Relaxed structures: Sc3Cu2Zn

In Sc3Cu2Zn, every Zn atom was replaced by Li, Cd or Hg. Each began in the structure of Sc3Cu2Zn, and the atoms and the lattice relaxed within its symmetry.

Sc3Cu2Zn (P4/mmm), relaxed in r2SCAN (our DFT code):
{"group": "P4/mmm", "cell": {"a": 3.268, "c": 9.807}, "sites": [["Cu", "2h", 0.5, 0.5, 0.1657], ["Sc", "1a", 0, 0, 0], ["Sc", "2g", 0, 0, 0.326], ["Zn", "1d", 0.5, 0.5, 0.5]]}

Sc3Cu2Zn (P4/mmm), relaxed in PBEsol (our DFT code):
{"group": "P4/mmm", "cell": {"a": 3.236, "c": 9.745}, "sites": [["Cu", "2h", 0.5, 0.5, 0.1657], ["Sc", "1a", 0, 0, 0], ["Sc", "2g", 0, 0, 0.3261], ["Zn", "1d", 0.5, 0.5, 0.5]]}

Sc3Cu2Zn (P4/mmm), relaxed in LDA (VASP):
{"group": "P4/mmm", "cell": {"a": 3.196, "c": 9.641}, "sites": [["Cu", "2h", 0.5, 0.5, 0.1658], ["Sc", "1a", 0, 0, 0], ["Sc", "2g", 0, 0, 0.3263], ["Zn", "1d", 0.5, 0.5, 0.5]]}

Sc3Cu2Zn (P4/mmm), relaxed in SG4 (VASP):
{"group": "P4/mmm", "cell": {"a": 3.247, "c": 9.778}, "sites": [["Cu", "2h", 0.5, 0.5, 0.1658], ["Sc", "1a", 0, 0, 0], ["Sc", "2g", 0, 0, 0.3264], ["Zn", "1d", 0.5, 0.5, 0.5]]}

Sc3Cu2Zn (P4/mmm), relaxed in r2SCAN+SOC (our DFT code):
{"group": "P4/mmm", "cell": {"a": 3.269, "c": 9.801}, "sites": [["Cu", "2h", 0.5, 0.5, 0.1657], ["Sc", "1a", 0, 0, 0], ["Sc", "2g", 0, 0, 0.3262], ["Zn", "1d", 0.5, 0.5, 0.5]]}

Sc3Cu2Zn (P4/mmm), relaxed in HSE06 (our DFT code):
{"group": "P4/mmm", "cell": {"a": 3.288, "c": 9.939}, "sites": [["Cu", "2h", 0.5, 0.5, 0.1662], ["Sc", "1a", 0, 0, 0], ["Sc", "2g", 0, 0, 0.3238], ["Zn", "1d", 0.5, 0.5, 0.5]]}

Sc3Cu2Zn (P4/mmm), relaxed in WC (SIESTA):
{"group": "P4/mmm", "cell": {"a": 3.223, "c": 9.662}, "sites": [["Cu", "2h", 0.5, 0.5, 0.1649], ["Sc", "1a", 0, 0, 0], ["Sc", "2g", 0, 0, 0.3256], ["Zn", "1d", 0.5, 0.5, 0.5]]}

Sc3Cu2Li (P4/mmm), relaxed in PBEsol (our DFT code):
{"group": "P4/mmm", "cell": {"a": 3.237, "c": 10.271}, "sites": [["Cu", "2h", 0.5, 0.5, 0.1595], ["Li", "1d", 0.5, 0.5, 0.5], ["Sc", "1a", 0, 0, 0], ["Sc", "2g", 0, 0, 0.3054]]}

Sc3Cu2Li (P4/mmm), relaxed in LDA (VASP):
{"group": "P4/mmm", "cell": {"a": 3.203, "c": 10.066}, "sites": [["Cu", "2h", 0.5, 0.5, 0.1607], ["Li", "1d", 0.5, 0.5, 0.5], ["Sc", "1a", 0, 0, 0], ["Sc", "2g", 0, 0, 0.3078]]}

Sc3Cu2Li (P4/mmm), relaxed in r2SCAN+SOC (our DFT code):
{"group": "P4/mmm", "cell": {"a": 3.263, "c": 10.439}, "sites": [["Cu", "2h", 0.5, 0.5, 0.1589], ["Li", "1d", 0.5, 0.5, 0.5], ["Sc", "1a", 0, 0, 0], ["Sc", "2g", 0, 0, 0.3029]]}

Sc3Cu2Li (P4/mmm), relaxed in HSE06 (our DFT code):
{"group": "P4/mmm", "cell": {"a": 3.282, "c": 10.526}, "sites": [["Cu", "2h", 0.5, 0.5, 0.1611], ["Li", "1d", 0.5, 0.5, 0.5], ["Sc", "1a", 0, 0, 0], ["Sc", "2g", 0, 0, 0.3039]]}

Sc3Cu2Li (P4/mmm), relaxed in WC (SIESTA):
{"group": "P4/mmm", "cell": {"a": 3.217, "c": 10.22}, "sites": [["Cu", "2h", 0.5, 0.5, 0.1576], ["Li", "1d", 0.5, 0.5, 0.5], ["Sc", "1a", 0, 0, 0], ["Sc", "2g", 0, 0, 0.3058]]}

Sc3Cu2Cd (P4/mmm), relaxed in PBEsol (our DFT code):
{"group": "P4/mmm", "cell": {"a": 3.235, "c": 10.35}, "sites": [["Cd", "1d", 0.5, 0.5, 0.5], ["Cu", "2h", 0.5, 0.5, 0.1557], ["Sc", "1a", 0, 0, 0], ["Sc", "2g", 0, 0, 0.3056]]}

Sc3Cu2Cd (P4/mmm), relaxed in LDA (VASP):
{"group": "P4/mmm", "cell": {"a": 3.195, "c": 10.241}, "sites": [["Cd", "1d", 0.5, 0.5, 0.5], ["Cu", "2h", 0.5, 0.5, 0.1557], ["Sc", "1a", 0, 0, 0], ["Sc", "2g", 0, 0, 0.3057]]}

Sc3Cu2Cd (P4/mmm), relaxed in r2SCAN+SOC (our DFT code):
{"group": "P4/mmm", "cell": {"a": 3.267, "c": 10.423}, "sites": [["Cd", "1d", 0.5, 0.5, 0.5], ["Cu", "2h", 0.5, 0.5, 0.1558], ["Sc", "1a", 0, 0, 0], ["Sc", "2g", 0, 0, 0.3053]]}

Sc3Cu2Cd (P4/mmm), relaxed in HSE06 (our DFT code):
{"group": "P4/mmm", "cell": {"a": 3.333, "c": 10.235}, "sites": [["Cd", "1d", 0.5, 0.5, 0.5], ["Cu", "2h", 0.5, 0.5, 0.1577], ["Sc", "1a", 0, 0, 0], ["Sc", "2g", 0, 0, 0.3079]]}

Sc3Cu2Cd (P4/mmm), relaxed in WC (SIESTA):
{"group": "P4/mmm", "cell": {"a": 3.207, "c": 10.357}, "sites": [["Cd", "1d", 0.5, 0.5, 0.5], ["Cu", "2h", 0.5, 0.5, 0.1534], ["Sc", "1a", 0, 0, 0], ["Sc", "2g", 0, 0, 0.3045]]}

Sc3Cu2Hg (P4/mmm), relaxed in PBEsol (our DFT code):
{"group": "P4/mmm", "cell": {"a": 3.253, "c": 10.172}, "sites": [["Cu", "2h", 0.5, 0.5, 0.156], ["Hg", "1d", 0.5, 0.5, 0.5], ["Sc", "1a", 0, 0, 0], ["Sc", "2g", 0, 0, 0.31]]}

Sc3Cu2Hg (P4/mmm), relaxed in LDA (VASP):
{"group": "P4/mmm", "cell": {"a": 3.215, "c": 10.082}, "sites": [["Cu", "2h", 0.5, 0.5, 0.1556], ["Hg", "1d", 0.5, 0.5, 0.5], ["Sc", "1a", 0, 0, 0], ["Sc", "2g", 0, 0, 0.3093]]}

Sc3Cu2Hg (P4/mmm), relaxed in SG4 (VASP):
{"group": "P4/mmm", "cell": {"a": 3.265, "c": 10.18}, "sites": [["Cu", "2h", 0.5, 0.5, 0.1563], ["Hg", "1d", 0.5, 0.5, 0.5], ["Sc", "1a", 0, 0, 0], ["Sc", "2g", 0, 0, 0.3106]]}

Sc3Cu2Hg (P4/mmm), relaxed in r2SCAN+SOC (our DFT code):
{"group": "P4/mmm", "cell": {"a": 3.281, "c": 10.22}, "sites": [["Cu", "2h", 0.5, 0.5, 0.1561], ["Hg", "1d", 0.5, 0.5, 0.5], ["Sc", "1a", 0, 0, 0], ["Sc", "2g", 0, 0, 0.3113]]}

Sc3Cu2Hg (P4/mmm), relaxed in HSE06 (our DFT code):
{"group": "P4/mmm", "cell": {"a": 3.34, "c": 10.096}, "sites": [["Cu", "2h", 0.5, 0.5, 0.1586], ["Hg", "1d", 0.5, 0.5, 0.5], ["Sc", "1a", 0, 0, 0], ["Sc", "2g", 0, 0, 0.313]]}

Sc3Cu2Hg (P4/mmm), relaxed in WC (SIESTA):
{"group": "P4/mmm", "cell": {"a": 3.218, "c": 10.127}, "sites": [["Cu", "2h", 0.5, 0.5, 0.1536], ["Hg", "1d", 0.5, 0.5, 0.5], ["Sc", "1a", 0, 0, 0], ["Sc", "2g", 0, 0, 0.3098]]}

Sc3Cu2Li (P4/mmm), held on the lattice of Sc3Cu2Zn, relaxed in r2SCAN (our DFT code):
{"group": "P4/mmm", "cell": {"a": 3.268, "c": 9.808}, "sites": [["Cu", "2h", 0.5, 0.5, 0.1624], ["Li", "1d", 0.5, 0.5, 0.5], ["Sc", "1a", 0, 0, 0], ["Sc", "2g", 0, 0, 0.3142]]}

Sc3Cu2Li (P4/mmm), held on the lattice of Sc3Cu2Zn, relaxed in PBEsol (our DFT code):
{"group": "P4/mmm", "cell": {"a": 3.236, "c": 9.745}, "sites": [["Cu", "2h", 0.5, 0.5, 0.1627], ["Li", "1d", 0.5, 0.5, 0.5], ["Sc", "1a", 0, 0, 0], ["Sc", "2g", 0, 0, 0.3151]]}

Sc3Cu2Li (P4/mmm), held on the lattice of Sc3Cu2Zn, relaxed in LDA (VASP):
{"group": "P4/mmm", "cell": {"a": 3.197, "c": 9.64}, "sites": [["Cu", "2h", 0.5, 0.5, 0.1633], ["Li", "1d", 0.5, 0.5, 0.5], ["Sc", "1a", 0, 0, 0], ["Sc", "2g", 0, 0, 0.3156]]}

Sc3Cu2Li (P4/mmm), held on the lattice of Sc3Cu2Zn, relaxed in r2SCAN+SOC (our DFT code):
{"group": "P4/mmm", "cell": {"a": 3.269, "c": 9.802}, "sites": [["Cu", "2h", 0.5, 0.5, 0.1624], ["Li", "1d", 0.5, 0.5, 0.5], ["Sc", "1a", 0, 0, 0], ["Sc", "2g", 0, 0, 0.3143]]}

Sc3Cu2Li (P4/mmm), held on the lattice of Sc3Cu2Zn, relaxed in HSE06 (our DFT code):
{"group": "P4/mmm", "cell": {"a": 3.289, "c": 9.937}, "sites": [["Cu", "2h", 0.5, 0.5, 0.1637], ["Li", "1d", 0.5, 0.5, 0.5], ["Sc", "1a", 0, 0, 0], ["Sc", "2g", 0, 0, 0.3134]]}

Sc3Cu2Li (P4/mmm), held on the lattice of Sc3Cu2Zn, relaxed in WC (SIESTA):
{"group": "P4/mmm", "cell": {"a": 3.223, "c": 9.659}, "sites": [["Cu", "2h", 0.5, 0.5, 0.1597], ["Li", "1d", 0.5, 0.5, 0.5], ["Sc", "1a", 0, 0, 0], ["Sc", "2g", 0, 0, 0.315]]}
